Relaxed structures: Zn2In2O5

In Zn2In2O5, every In atom was replaced by Al or Ga. Each began in the structure of Zn2In2O5, and the atoms and the lattice relaxed within its symmetry.

Zn2In2O5 (P63/mmc), relaxed in PBEsol (Quantum ESPRESSO):
{"group": "P6_3/mmc", "cell": {"a": 3.424, "c": 22.747}, "sites": [["In", "2a", 0, 0, 0], ["In", "2d", "1/3", "2/3", 0.75], ["O", "2c", "1/3", "2/3", 0.25], ["O", "4f", "1/3", "2/3", 0.0448], ["O", "4f", "1/3", "2/3", 0.6544], ["Zn", "4f", "1/3", "2/3", 0.1307]]}

Zn2Ga2O5 (P63/mmc), held on the lattice of Zn2In2O5, relaxed in PBEsol (Quantum ESPRESSO):
{"group": "P6_3/mmc", "cell": {"a": 3.424, "c": 22.748}, "sites": [["Ga", "2a", 0, 0, 0], ["Ga", "2d", "1/3", "2/3", 0.75], ["O", "2c", "1/3", "2/3", 0.25], ["O", "4f", "1/3", "2/3", 0.0424], ["O", "4f", "1/3", "2/3", 0.661], ["Zn", "4f", "1/3", "2/3", 0.1332]]}
